Relaxed structures: Zr2PbO2

In Zr2PbO2, a fraction x of the Zr atoms was replaced by Ti. Every composition used one cell of 10 atoms with 4 of these sites, and the atoms and the lattice relaxed.

Zr2PbO2 (I4/mmm), relaxed in optB88-vdW (VASP):
{"group": "I4/mmm", "cell": {"a": 3.712, "c": 11.982}, "sites": [["O", "4d", 0, 0.5, 0.25], ["Pb", "2a", 0, 0, 0], ["Zr", "4e", 0, 0, 0.3459]]}

Zr2PbO2 (I4/mmm), relaxed in TM (VASP):
{"group": "I4/mmm", "cell": {"a": 3.684, "c": 11.929}, "sites": [["O", "4d", 0, 0.5, 0.25], ["Pb", "2a", 0, 0, 0], ["Zr", "4e", 0, 0, 0.3469]]}

Zr3TiPb2O4 (Amm2), spin-polarized, relaxed in PBEsol (our DFT code) (doubtful):
{"group": "Amm2", "cell": {"a": 5.12, "b": 5.117, "c": 11.9}, "sites": [["O", "8f", 0.2471, 0.2468, 0.7482], ["Pb", "2a", 0, 0, 0.0032], ["Pb", "2b", 0.5, 0, 0.5031], ["Ti", "2a", 0, 0, 0.6604], ["Zr", "2a", 0, 0, 0.3415], ["Zr", "2b", 0.5, 0, 0.1537], ["Zr", "2b", 0.5, 0, 0.8453]]}

Zr3TiPb2O4 (Amm2), spin-polarized, relaxed in r2SCAN+rVV10 (our DFT code):
{"group": "Amm2", "cell": {"a": 5.141, "b": 5.141, "c": 12.095}, "sites": [["O", "8f", 0.2494, 0.2498, 0.2502], ["Pb", "2a", 0, 0, 0.9973], ["Pb", "2b", 0.5, 0, 0.4972], ["Ti", "2a", 0, 0, 0.3435], ["Zr", "2a", 0, 0, 0.6593], ["Zr", "2b", 0.5, 0, 0.1583], ["Zr", "2b", 0.5, 0, 0.8436]]}

Zr3TiPb2O4 (Amm2), spin-polarized, relaxed in HSE06 (our DFT code):
{"group": "Amm2", "cell": {"a": 5.148, "b": 5.143, "c": 12.306}, "sites": [["O", "8f", 0.2523, 0.2481, 0.251], ["Pb", "2a", 0, 0, 0.0015], ["Pb", "2b", 0.5, 0, 0.5018], ["Ti", "2a", 0, 0, 0.6572], ["Zr", "2a", 0, 0, 0.3368], ["Zr", "2b", 0.5, 0, 0.1594], ["Zr", "2b", 0.5, 0, 0.8392]]}

ZrTiPbO2 (Cmcm), spin-polarized, relaxed in optB88-vdW (VASP) (doubtful):
{"group": "Cmcm", "cell": {"a": 5.107, "b": 12.047, "c": 5.141}, "sites": [["O", "8e", 0.2449, 0, 0], ["Pb", "4c", 0, 0.2503, 0.75], ["Ti", "4c", 0, 0.0879, 0.25], ["Zr", "4c", 0, 0.4089, 0.25]]}

ZrTiPbO2 (Cmcm), spin-polarized, relaxed in r2SCAN+rVV10 (our DFT code):
{"group": "Cmcm", "cell": {"a": 5.052, "b": 12.138, "c": 5.092}, "sites": [["O", "8e", 0.246, 0, 0], ["Pb", "4c", 0, 0.2501, 0.75], ["Ti", "4c", 0, 0.0883, 0.25], ["Zr", "4c", 0, 0.4106, 0.25]]}

ZrTiPbO2 (Cmcm), spin-polarized, relaxed in TM (VASP) (doubtful):
{"group": "Cmcm", "cell": {"a": 5.068, "b": 11.973, "c": 5.1}, "sites": [["O", "8e", 0.2446, 0, 0], ["Pb", "4c", 0, 0.2503, 0.75], ["Ti", "4c", 0, 0.091, 0.25], ["Zr", "4c", 0, 0.4081, 0.25]]}

ZrTiPbO2 (Cmcm), spin-polarized, relaxed in HSE06 (our DFT code):
{"group": "Cmcm", "cell": {"a": 5.031, "b": 12.441, "c": 5.117}, "sites": [["O", "8e", 0.2457, 0, 0], ["Pb", "4c", 0, 0.2504, 0.75], ["Ti", "4c", 0, 0.0865, 0.25], ["Zr", "4c", 0, 0.4146, 0.25]]}

ZrTi3Pb2O4 (Amm2), spin-polarized, relaxed in PBEsol (our DFT code) (doubtful):
{"group": "Amm2", "cell": {"a": 4.999, "b": 4.99, "c": 11.835}, "sites": [["O", "8f", 0.2478, 0.2465, 0.2476], ["Pb", "2a", 0, 0, 0.0041], ["Pb", "2b", 0.5, 0, 0.5043], ["Ti", "2a", 0, 0, 0.3303], ["Ti", "2a", 0, 0, 0.6677], ["Ti", "2b", 0.5, 0, 0.159], ["Zr", "2b", 0.5, 0, 0.8439]]}

ZrTi3Pb2O4 (Amm2), spin-polarized, relaxed in r2SCAN+rVV10 (our DFT code):
{"group": "Amm2", "cell": {"a": 5.007, "b": 5.003, "c": 12.097}, "sites": [["O", "8f", 0.2471, 0.2469, 0.7511], ["Pb", "2a", 0, 0, 0.9959], ["Pb", "2b", 0.5, 0, 0.4959], ["Ti", "2a", 0, 0, 0.3344], ["Ti", "2a", 0, 0, 0.6697], ["Ti", "2b", 0.5, 0, 0.8389], ["Zr", "2b", 0.5, 0, 0.1607]]}

ZrTi3Pb2O4 (Amm2), spin-polarized, relaxed in HSE06 (our DFT code):
{"group": "Amm2", "cell": {"a": 5.048, "b": 4.969, "c": 12.697}, "sites": [["O", "8f", 0.2503, 0.2468, 0.7511], ["Pb", "2a", 0, 0, 0.9986], ["Pb", "2b", 0.5, 0, 0.498], ["Ti", "2a", 0, 0, 0.3273], ["Ti", "2a", 0, 0, 0.6714], ["Ti", "2b", 0.5, 0, 0.8338], ["Zr", "2b", 0.5, 0, 0.1666]]}

Ti2PbO2 (I4/mmm), spin-polarized, relaxed in r2SCAN (our DFT code):
{"group": "I4/mmm", "cell": {"a": 3.503, "c": 12.077}, "sites": [["O", "4d", 0, 0.5, 0.25], ["Pb", "2a", 0, 0, 0], ["Ti", "4e", 0, 0, 0.3321]]}

Ti2PbO2 (started in I4/mmm), spin-polarized, relaxed in PBEsol (our DFT code):
{"group": "Fmmm", "cell": {"a": 4.928, "b": 4.929, "c": 11.808}, "sites": [["O", "8f", 0.25, 0.25, 0.25], ["Pb", "4a", 0, 0, 0], ["Ti", "8i", 0, 0, 0.3336]]}

Ti2PbO2 (I4/mmm), spin-polarized, relaxed in r2SCAN+rVV10 (our DFT code):
{"group": "I4/mmm", "cell": {"a": 3.491, "c": 11.963}, "sites": [["O", "4d", 0, 0.5, 0.25], ["Pb", "2a", 0, 0, 0], ["Ti", "4e", 0, 0, 0.3333]]}
